Relaxed structures: RbTaP2O8

One point defect at a time was put into RbTaP2O8: O vacancy (site 1 of 3); P vacancy; Ta interstitial. The perfect cell has 36 atoms. Its lattice was held, and the atoms relaxed.

RbTaP2O8 (C2/m), relaxed in r2SCAN (our DFT code):
{"group": "C2/m", "cell": {"a": 8.64, "b": 5.24, "c": 8.419, "beta": 93.45}, "sites": [["O", "4i", 0.1813, 0.5, 0.1292], ["O", "4i", 0.215, 0, 0.5808], ["O", "8j", 0.0445, 0.2632, 0.3416], ["P", "4i", 0.1419, 0.5, 0.2973], ["Rb", "2a", 0, 0, 0], ["Ta", "2c", 0, 0, 0.5]]}

RbTaP2O8 (C2/m), relaxed in SG4 (VASP):
{"group": "C2/m", "cell": {"a": 8.778, "b": 5.242, "c": 8.585, "beta": 92.41}, "sites": [["O", "4i", 0.1821, 0.5, 0.1315], ["O", "4i", 0.207, 0, 0.5885], ["O", "8j", 0.0535, 0.2629, 0.3476], ["P", "4i", 0.1481, 0.5, 0.2992], ["Rb", "2a", 0, 0, 0], ["Ta", "2c", 0, 0, 0.5]]}

RbTaP2O8 (C2/m), relaxed in HSE06 (our DFT code):
{"group": "C2/m", "cell": {"a": 8.76, "b": 5.226, "c": 8.631, "beta": 92.33}, "sites": [["O", "4i", 0.1813, 0.5, 0.1348], ["O", "4i", 0.2063, 0, 0.5893], ["O", "8j", 0.0547, 0.2631, 0.3493], ["P", "4i", 0.1486, 0.5, 0.3009], ["Rb", "2a", 0, 0, 0], ["Ta", "2c", 0, 0, 0.5]]}

A neutral O vacancy (site 1 of 3) in RbTaP2O8 (C2/m), 36-atom cell, relaxed in r2SCAN (our DFT code):
35
Lattice="-0.4891 0 8.4047 8.6404 0 -0.0178 -4.3202 7.8595 0.0089" pbc="T T T"
Rb 0.009 0 0.041
O 1.37 2.53 1.027
O -2.95 5.329 1.036
O 5.936 0 1.099
P 5.5 0 2.508
P 1.113 2.64 2.476
P 5.433 5.22 2.467
O 4.651 1.245 2.873
O 0.262 3.857 2.878
O 4.582 4.002 2.869
O 0.331 6.614 2.882
O 4.722 6.498 3.043
O 0.402 1.361 3.052
O 2.384 2.739 3.345
O -1.937 5.121 3.354
O 6.687 0 3.542
Ta 4.088 2.592 4.213
Ta -0.232 5.267 4.221
Ta -0.182 0 4.298
O 5.887 2.543 4.973
O 1.567 5.316 4.981
O 3.331 1.226 5.332
O -0.99 6.634 5.341
O -0.706 3.862 5.532
O 3.614 3.998 5.523
O -0.65 1.379 5.613
O 3.67 6.481 5.604
P 2.321 0 5.674
P -1.54 2.622 5.967
P 2.78 5.237 5.958
O 2.093 0 7.153
O 6.707 2.656 7.37
O 2.387 5.204 7.379
Rb 3.752 2.572 8.384
Rb -0.568 5.288 8.393

A neutral O vacancy (site 1 of 3) in RbTaP2O8 (C2/m), 36-atom cell, relaxed in PBEsol (our DFT code):
35
Lattice="-0.4447 0 8.4272 8.7107 0 0.0318 -4.3554 7.8655 -0.0159" pbc="T T T"
Rb 0.016 0 0.024
Rb 4.235 2.609 0.022
Rb -0.12 5.257 0.006
O 1.308 2.469 1.013
O 5.663 5.397 1.029
O 6.051 0 1.122
P 5.624 0 2.541
P 1.166 2.623 2.482
P 5.521 5.243 2.498
O 4.774 1.249 2.917
O 0.362 3.866 2.918
O 4.718 4 2.934
O 0.419 6.617 2.901
O 0.489 1.366 3.156
O 2.515 2.737 3.233
O -1.841 5.129 3.217
O 4.844 6.499 3.172
O 6.823 0 3.572
Ta 4.149 2.585 4.233
Ta -0.206 5.28 4.217
Ta -0.153 0 4.358
O 5.905 2.52 5.081
O 1.55 5.346 5.065
O 3.318 1.231 5.309
O -1.038 6.634 5.293
O -0.743 3.871 5.495
O 3.612 3.995 5.511
P 2.32 0 5.703
O -0.673 1.376 5.659
O 3.682 6.489 5.675
P -1.561 2.637 5.994
P 2.794 5.229 6.01
O 2.163 0 7.2
O 2.432 5.145 7.445
O 6.788 2.72 7.461

A neutral P vacancy in RbTaP2O8 (C2/m), 36-atom cell, spin-polarized, relaxed in r2SCAN (our DFT code):
35
Lattice="-0.4891 0 8.4047 8.6404 0 -0.0178 -4.3202 7.8595 0.0089" pbc="T T T"
O 5.62 0 0.888
O 1.55 2.537 1.08
O -2.77 5.323 1.088
P 5.164 0 2.29
P 1.111 2.657 2.492
P 5.431 5.203 2.484
O 4.405 1.258 2.705
O 0.085 6.601 2.714
O 0.209 3.857 2.768
O 4.53 4.003 2.76
O 0.279 1.345 2.889
O 4.599 6.515 2.88
O 6.43 0 3.291
O 2.243 2.643 3.544
O -2.077 5.217 3.553
Ta 8.121 0 3.964
Ta 4.059 2.517 4.247
Ta -0.261 5.343 4.256
O 6.012 2.615 4.668
O 1.692 5.245 4.677
O -0.646 1.324 5.432
O 3.674 6.535 5.423
O 3.751 1.216 5.454
O -0.616 3.833 5.496
O 3.704 4.026 5.487
O -0.569 6.644 5.463
P -1.525 2.595 5.763
P 2.795 5.265 5.754
O 1.705 0 7.025
O 6.655 2.563 7.154
O 2.335 5.297 7.163
O 2.511 0 7.919
Rb 7.728 0 8.303
Rb 3.906 2.842 8.344
Rb -0.414 5.017 8.353

A neutral P vacancy in RbTaP2O8 (C2/m), 36-atom cell, spin-polarized, relaxed in PBEsol (our DFT code) (doubtful):
35
Lattice="-0.4447 0 8.4272 8.7107 0 0.0318 -4.3554 7.8655 -0.0159" pbc="T T T"
O 5.53 0 0.866
O 1.656 2.56 1.087
O -2.699 5.305 1.071
P 5.183 0 2.31
P 1.194 2.67 2.513
P 5.55 5.196 2.529
O 0.272 3.865 2.738
O 4.46 1.259 2.793
O 4.628 4 2.754
O 0.104 6.607 2.777
O 0.356 1.346 2.873
O 4.711 6.519 2.889
O 6.551 0 3.187
O 2.308 2.654 3.582
O -2.047 5.211 3.566
Ta 8.208 0 3.943
Ta 4.12 2.517 4.336
Ta -0.236 5.349 4.32
O 6.087 2.594 4.696
O 1.731 5.271 4.68
O -0.646 1.269 5.399
O 3.71 6.597 5.415
O -0.548 3.747 5.455
O 3.807 4.119 5.471
O 3.768 1.398 5.644
O -0.587 6.467 5.629
P -1.506 2.556 5.733
P 2.85 5.309 5.748
O 1.919 0 7.17
O 6.757 2.531 7.19
O 2.402 5.335 7.174
O 2.172 0 8.347
Rb 7.658 0 8.25
Rb 4.006 2.84 8.328
Rb -0.349 5.025 8.312

A neutral Ta interstitial in RbTaP2O8 (C2/m), 36-atom cell, spin-polarized, relaxed in r2SCAN (our DFT code):
37
Lattice="-0.4891 0 8.4047 8.6404 0 -0.0178 -4.3202 7.8595 0.0089" pbc="T T T"
Rb -0.121 4.595 0.014
Ta 5.306 0.053 0.073
Rb 4.184 3.278 0.139
Rb -3.546 7.843 0.077
O 1.449 2.507 1.174
O -2.761 5.333 1.243
P 5.334 0.013 2.541
P 0.996 2.587 2.589
P 5.405 5.321 2.634
O 4.464 1.328 2.748
O 0.204 3.92 2.832
O 4.42 4.137 2.893
O 0.09 1.445 3.035
O 4.657 6.611 3.027
O 0.02 6.749 3.098
O 2.191 7.856 3.534
O 2.195 2.645 3.578
O -2.105 5.168 3.689
Ta 4.041 2.655 4.145
Ta -0.242 5.207 4.247
Ta 8.311 0 4.41
O 5.9 2.662 4.697
O 1.595 5.214 4.804
O 3.749 1.105 5.342
O 1.489 0.002 5.483
O -0.683 3.778 5.552
O 3.557 3.89 5.586
O -0.917 1.339 5.734
O 3.606 6.347 5.728
O -0.732 6.487 5.736
P -1.717 2.656 5.881
P 2.676 5.145 5.932
P -1.408 7.844 5.98
O 6.29 2.84 7.189
O 2.059 4.975 7.265
O 3.012 0.224 7.505
O 2.074 7.711 7.841

A neutral Ta interstitial in RbTaP2O8 (C2/m), 36-atom cell, spin-polarized, relaxed in PBEsol (our DFT code):
37
Lattice="-0.4447 0 8.4272 8.7107 0 0.0318 -4.3554 7.8655 -0.0159" pbc="T T T"
Rb -3.786 7.863 -0.014
Ta 5.215 0.131 0.135
Rb 4.383 3.342 0.157
O 1.348 2.418 1.176
O -2.756 5.456 1.191
P 5.477 0.001 2.507
P 1.042 2.62 2.622
P 5.517 5.354 2.647
O 4.543 1.3 2.755
O 0.236 3.94 2.855
O 4.582 4.121 2.872
O 4.735 6.614 3.116
O 0.227 1.462 3.254
O 0.185 6.777 3.253
O 2.319 2.741 3.498
O 2.338 7.831 3.531
O -2.044 5.198 3.636
Ta 4.146 2.636 4.118
Ta -0.22 5.238 4.291
Ta 4.023 7.863 4.463
O 5.968 2.616 4.779
O 1.595 5.161 4.919
O 3.724 1.103 5.305
O 1.453 0.029 5.494
O -0.679 3.761 5.576
O 3.68 3.917 5.551
O 3.593 6.386 5.714
O -0.932 1.295 5.784
O -0.827 6.48 5.789
P -1.711 2.646 5.918
P 2.899 0.01 6.001
P 2.746 5.099 5.97
O 6.389 2.828 7.296
O 2.241 4.901 7.35
O 2.987 0.319 7.528
O 1.897 7.515 7.82
Rb -0.471 4.608 8.421

A neutral Ta interstitial in RbTaP2O8 (C2/m), 36-atom cell, spin-polarized, relaxed in HSE06 (our DFT code):
37
Lattice="-0.4147 0 8.6207 8.7602 0 0.0651 -4.3801 7.8397 -0.0326" pbc="T T T"
Rb -3.649 7.818 -0.012
Rb -0.064 4.459 0.06
Ta 0.922 7.825 0.115
Rb 4.264 3.359 0.159
O 1.539 2.433 1.26
O -2.898 5.377 1.262
P 5.491 0.017 2.658
P 1.122 2.551 2.683
P 5.536 5.289 2.772
O 0.375 3.905 2.918
O 4.67 1.312 3.023
O 4.57 4.104 3.064
O 0.16 6.694 3.134
O 0.212 1.442 3.172
O 4.869 6.556 3.325
O 2.361 7.82 3.497
O 2.348 2.615 3.634
O -1.98 5.06 3.583
Ta 4.131 2.654 4.337
Ta -0.187 5.183 4.298
Ta 8.471 0.008 4.623
O 5.942 2.712 4.991
O 1.593 5.222 5.001
O 3.719 1.155 5.566
O -0.673 3.778 5.594
O 3.57 3.911 5.727
O -0.806 6.496 5.672
O 1.476 0.03 5.772
O -0.97 1.352 5.812
O 3.603 6.366 5.915
P -1.71 2.691 6.004
P 2.696 5.154 6.103
P -1.448 7.813 6.111
O 6.513 2.92 7.426
O 2.107 4.975 7.449
O 3.142 0.046 7.681
O 6.497 0.014 8.196
